Relaxed structures: LaRu2GeP

Biaxial strain was applied to LaRu2GeP in the (001) plane. Positive strain is tensile. The atoms and the rest of the lattice relaxed, so that the only stress is the imposed one.

LaRu2GeP (I4mm), relaxed in r2SCAN+D3(BJ)-ATM (our DFT code):
{"group": "I4mm", "cell": {"a": 4.169, "c": 10.198}, "sites": [["Ge", "2a", 0, 0, 0.6337], ["La", "2a", 0, 0, 0.9995], ["P", "2a", 0, 0, 0.3602], ["Ru", "4b", 0, 0.5, 0.2596]]}

LaRu2GeP (I4mm), relaxed in mBEEF (VASP):
{"group": "I4mm", "cell": {"a": 4.153, "c": 10.139}, "sites": [["Ge", "2a", 0, 0, 0.6335], ["La", "2a", 0, 0, 0.9994], ["P", "2a", 0, 0, 0.3611], ["Ru", "4b", 0, 0.5, 0.2593]]}

LaRu2GeP (I4mm), relaxed in vdW-DF-C09 (SIESTA):
{"group": "I4mm", "cell": {"a": 4.175, "c": 10.103}, "sites": [["Ge", "2a", 0, 0, 0.6286], ["La", "2a", 0, 0, 0.0005], ["P", "2a", 0, 0, 0.3641], ["Ru", "4b", 0, 0.5, 0.2597]]}

LaRu2GeP (I4mm), -1% biaxial strain in the (001) plane, relaxed in r2SCAN (our DFT code):
{"group": "I4mm", "cell": {"a": 4.136, "c": 10.393}, "sites": [["Ge", "2a", 0, 0, 0.6348], ["La", "2a", 0, 0, 0.9988], ["P", "2a", 0, 0, 0.3594], ["Ru", "4b", 0, 0.5, 0.2598]]}

LaRu2GeP (I4mm), -1% biaxial strain in the (001) plane, relaxed in PBEsol (our DFT code):
{"group": "I4mm", "cell": {"a": 4.108, "c": 10.21}, "sites": [["Ge", "2a", 0, 0, 0.6307], ["La", "2a", 0, 0, 0.9994], ["P", "2a", 0, 0, 0.3626], ["Ru", "4b", 0, 0.5, 0.2599]]}

LaRu2GeP (I4mm), -1% biaxial strain in the (001) plane, relaxed in r2SCAN+D3(BJ)-ATM (our DFT code):
{"group": "I4mm", "cell": {"a": 4.127, "c": 10.316}, "sites": [["Ge", "2a", 0, 0, 0.6337], ["La", "2a", 0, 0, 0.9991], ["P", "2a", 0, 0, 0.3603], ["Ru", "4b", 0, 0.5, 0.2597]]}

LaRu2GeP (I4mm), -1% biaxial strain in the (001) plane, relaxed in mBEEF (VASP):
{"group": "I4mm", "cell": {"a": 4.111, "c": 10.228}, "sites": [["Ge", "2a", 0, 0, 0.6332], ["La", "2a", 0, 0, 0.999], ["P", "2a", 0, 0, 0.3615], ["Ru", "4b", 0, 0.5, 0.2594]]}

LaRu2GeP (I4mm), -1% biaxial strain in the (001) plane, relaxed in HSE06 (our DFT code):
{"group": "I4mm", "cell": {"a": 4.126, "c": 10.244}, "sites": [["Ge", "2a", 0, 0, 0.6345], ["La", "2a", 0, 0, 0.9988], ["P", "2a", 0, 0, 0.3595], ["Ru", "4b", 0, 0.5, 0.2599]]}

LaRu2GeP (I4mm), -1% biaxial strain in the (001) plane, relaxed in vdW-DF-C09 (SIESTA):
{"group": "I4mm", "cell": {"a": 4.133, "c": 10.207}, "sites": [["Ge", "2a", 0, 0, 0.6282], ["La", "2a", 0, 0, 0.0001], ["P", "2a", 0, 0, 0.3646], ["Ru", "4b", 0, 0.5, 0.2598]]}

LaRu2GeP (I4mm), +1% biaxial strain in the (001) plane, relaxed in r2SCAN (our DFT code):
{"group": "I4mm", "cell": {"a": 4.22, "c": 10.166}, "sites": [["Ge", "2a", 0, 0, 0.6349], ["La", "2a", 0, 0, 0.9996], ["P", "2a", 0, 0, 0.3592], ["Ru", "4b", 0, 0.5, 0.2595]]}

LaRu2GeP (I4mm), +1% biaxial strain in the (001) plane, relaxed in PBEsol (our DFT code):
{"group": "I4mm", "cell": {"a": 4.191, "c": 10.0}, "sites": [["Ge", "2a", 0, 0, 0.6311], ["La", "2a", 0, 0, 0.0002], ["P", "2a", 0, 0, 0.3619], ["Ru", "4b", 0, 0.5, 0.2597]]}

LaRu2GeP (I4mm), +1% biaxial strain in the (001) plane, relaxed in r2SCAN+D3(BJ)-ATM (our DFT code):
{"group": "I4mm", "cell": {"a": 4.211, "c": 10.092}, "sites": [["Ge", "2a", 0, 0, 0.6338], ["La", "2a", 0, 0, 0.9999], ["P", "2a", 0, 0, 0.3601], ["Ru", "4b", 0, 0.5, 0.2594]]}

LaRu2GeP (I4mm), +1% biaxial strain in the (001) plane, relaxed in mBEEF (VASP):
{"group": "I4mm", "cell": {"a": 4.195, "c": 10.061}, "sites": [["Ge", "2a", 0, 0, 0.6339], ["La", "2a", 0, 0, 0.9996], ["P", "2a", 0, 0, 0.3607], ["Ru", "4b", 0, 0.5, 0.2592]]}

LaRu2GeP (I4mm), +1% biaxial strain in the (001) plane, relaxed in HSE06 (our DFT code):
{"group": "I4mm", "cell": {"a": 4.209, "c": 10.045}, "sites": [["Ge", "2a", 0, 0, 0.6347], ["La", "2a", 0, 0, 0.9997], ["P", "2a", 0, 0, 0.359], ["Ru", "4b", 0, 0.5, 0.2596]]}

LaRu2GeP (I4mm), +1% biaxial strain in the (001) plane, relaxed in vdW-DF-C09 (SIESTA):
{"group": "I4mm", "cell": {"a": 4.217, "c": 10.011}, "sites": [["Ge", "2a", 0, 0, 0.6289], ["La", "2a", 0, 0, 0.001], ["P", "2a", 0, 0, 0.3636], ["Ru", "4b", 0, 0.5, 0.2595]]}

LaRu2GeP (I4mm), +2% biaxial strain in the (001) plane, relaxed in r2SCAN (our DFT code):
{"group": "I4mm", "cell": {"a": 4.261, "c": 10.066}, "sites": [["Ge", "2a", 0, 0, 0.6348], ["La", "2a", 0, 0, 0], ["P", "2a", 0, 0, 0.3591], ["Ru", "4b", 0, 0.5, 0.2593]]}

LaRu2GeP (I4mm), +2% biaxial strain in the (001) plane, relaxed in PBEsol (our DFT code):
{"group": "I4mm", "cell": {"a": 4.232, "c": 9.912}, "sites": [["Ge", "2a", 0, 0, 0.6313], ["La", "2a", 0, 0, 0.0006], ["P", "2a", 0, 0, 0.3616], ["Ru", "4b", 0, 0.5, 0.2596]]}

LaRu2GeP (I4mm), +2% biaxial strain in the (001) plane, relaxed in r2SCAN+D3(BJ)-ATM (our DFT code):
{"group": "I4mm", "cell": {"a": 4.252, "c": 9.997}, "sites": [["Ge", "2a", 0, 0, 0.6338], ["La", "2a", 0, 0, 0.0003], ["P", "2a", 0, 0, 0.36], ["Ru", "4b", 0, 0.5, 0.2593]]}

LaRu2GeP (I4mm), +2% biaxial strain in the (001) plane, relaxed in mBEEF (VASP):
{"group": "I4mm", "cell": {"a": 4.236, "c": 9.99}, "sites": [["Ge", "2a", 0, 0, 0.6357], ["La", "2a", 0, 0, 0.9991], ["P", "2a", 0, 0, 0.3601], ["Ru", "4b", 0, 0.5, 0.2589]]}

LaRu2GeP (I4mm), +2% biaxial strain in the (001) plane, relaxed in HSE06 (our DFT code):
{"group": "I4mm", "cell": {"a": 4.251, "c": 9.958}, "sites": [["Ge", "2a", 0, 0, 0.6348], ["La", "2a", 0, 0, 0.0001], ["P", "2a", 0, 0, 0.3588], ["Ru", "4b", 0, 0.5, 0.2594]]}

LaRu2GeP (I4mm), +2% biaxial strain in the (001) plane, relaxed in vdW-DF-C09 (SIESTA):
{"group": "I4mm", "cell": {"a": 4.259, "c": 9.924}, "sites": [["Ge", "2a", 0, 0, 0.6293], ["La", "2a", 0, 0, 0.0014], ["P", "2a", 0, 0, 0.3632], ["Ru", "4b", 0, 0.5, 0.2594]]}

LaRu2GeP (I4mm), +2% biaxial strain in the (001) plane, other dimensions held, relaxed in r2SCAN (our DFT code):
{"group": "I4mm", "cell": {"a": 4.261, "c": 10.274}, "sites": [["Ge", "2a", 0, 0, 0.6373], ["La", "2a", 0, 0, 0.9993], ["P", "2a", 0, 0, 0.357], ["Ru", "4b", 0, 0.5, 0.2595]]}

LaRu2GeP (I4mm), +2% biaxial strain in the (001) plane, other dimensions held, relaxed in PBEsol (our DFT code):
{"group": "I4mm", "cell": {"a": 4.232, "c": 10.099}, "sites": [["Ge", "2a", 0, 0, 0.6333], ["La", "2a", 0, 0, 0.9999], ["P", "2a", 0, 0, 0.36], ["Ru", "4b", 0, 0.5, 0.2597]]}

LaRu2GeP (I4mm), +2% biaxial strain in the (001) plane, other dimensions held, relaxed in r2SCAN+D3(BJ)-ATM (our DFT code):
{"group": "I4mm", "cell": {"a": 4.252, "c": 10.198}, "sites": [["Ge", "2a", 0, 0, 0.6361], ["La", "2a", 0, 0, 0.9996], ["P", "2a", 0, 0, 0.358], ["Ru", "4b", 0, 0.5, 0.2594]]}

LaRu2GeP (I4mm), +2% biaxial strain in the (001) plane, other dimensions held, relaxed in mBEEF (VASP):
{"group": "I4mm", "cell": {"a": 4.236, "c": 10.146}, "sites": [["Ge", "2a", 0, 0, 0.6393], ["La", "2a", 0, 0, 0.9974], ["P", "2a", 0, 0, 0.3584], ["Ru", "4b", 0, 0.5, 0.2588]]}

LaRu2GeP (I4mm), +2% biaxial strain in the (001) plane, other dimensions held, relaxed in HSE06 (our DFT code):
{"group": "I4mm", "cell": {"a": 4.251, "c": 10.139}, "sites": [["Ge", "2a", 0, 0, 0.637], ["La", "2a", 0, 0, 0.9994], ["P", "2a", 0, 0, 0.357], ["Ru", "4b", 0, 0.5, 0.2596]]}

LaRu2GeP (I4mm), +2% biaxial strain in the (001) plane, other dimensions held, relaxed in vdW-DF-C09 (SIESTA):
{"group": "I4mm", "cell": {"a": 4.259, "c": 10.102}, "sites": [["Ge", "2a", 0, 0, 0.6309], ["La", "2a", 0, 0, 0.0007], ["P", "2a", 0, 0, 0.3619], ["Ru", "4b", 0, 0.5, 0.2595]]}
